Tetragonal SrMgAuSi2 from first principles

The starting structure is a calculated one from the Open Quantum Materials Database.

The geometry is from r2SCAN (500 eV cutoff) under symmetry constraints. Values from the hybrid HSE06 follow a separate relaxation.

Computing times, on virtual CPUs of a shared AMD EPYC server
Method | k-points | One run
r2SCAN | 10×10×10 | 59 s on 1 CPU
r2SCAN+D3(BJ)-ATM | 10×10×10 | 97 s on 1 CPU
HSE06 | 8×8×8 | 52 s on 4 CPUs
HISS+SOC | 8×8×8 | 2.3 min on 16 CPUs
One run is the wall time to compute the 5-atom cell from scratch, at fixed geometry with those k-points, plus any analysis of its bands, orbitals and charges, which differs between methods.

The plasma energy is the unscreened one, from the bands' slopes on the Fermi surface, which was sampled on a fine grid of its own, and not on the k-mesh. It is not the plasmon's energy, which is shifted by transitions between bands. Among metals that have been measured, Drude fits to optical data mostly come within 10% of such values for simple and noble metals. They are up to about 40% lower for transition metals and their compounds, and lower still for strongly correlated ones. The mean over directions is a root mean square. Spin-orbit coupling can matter with Au: in tests on metals with 5d elements, it lowered the plasma energy by 5% typically and 17% at most. The resistivity is only the part that phonons cause in a perfect, ordered crystal, by the Boltzmann equation with harmonic phonons and no thermal expansion. In tests, half of 74 compounds measured 1.1 to 2 times r2SCAN's value, or 1.2 to 2.1 times PBEsol's, in part from their defects. A quarter measured more, carbides often several times as much, and a few about a third less than was computed. Spin-orbit coupling is left out, and can matter with Au: in tests with Ta, W, Re, Ir and Pt, leaving it out put the resistivity 4 to 36% low. The mean over directions is the inverse of the mean conductivity, and is near a polycrystal's value. HSE06 tends to make a metal's bands too wide and its moments too large, so a GGA is often nearer to measurement.

The crystal is tetragonal, I-4m2 (No. 119), with a = 4.337 Å, c = 10.874 Å. Its sites are Mg 2c (0, 1/2, 1/4); Si 4e (0, 0, 0.3914); Sr 2a (0, 0, 0); Au 2d (1/2, 0, 1/4).

At 0 K, r2SCAN finds no imaginary vibration in a supercell of 135 atoms.

Property | r2SCAN | HSE06
Formation energy (eV/atom) | −0.524 | −0.475
Volume per atom (Å³) | 20.45 | 20.48
Resistivity from phonons at 300 K (mean over directions), in μΩ cm | 13.5 | n/a
Drude plasma energy (mean over directions), in eV | 4.51 | n/a

It has no band gap in r2SCAN. It has none in HSE06 or HISS+SOC either.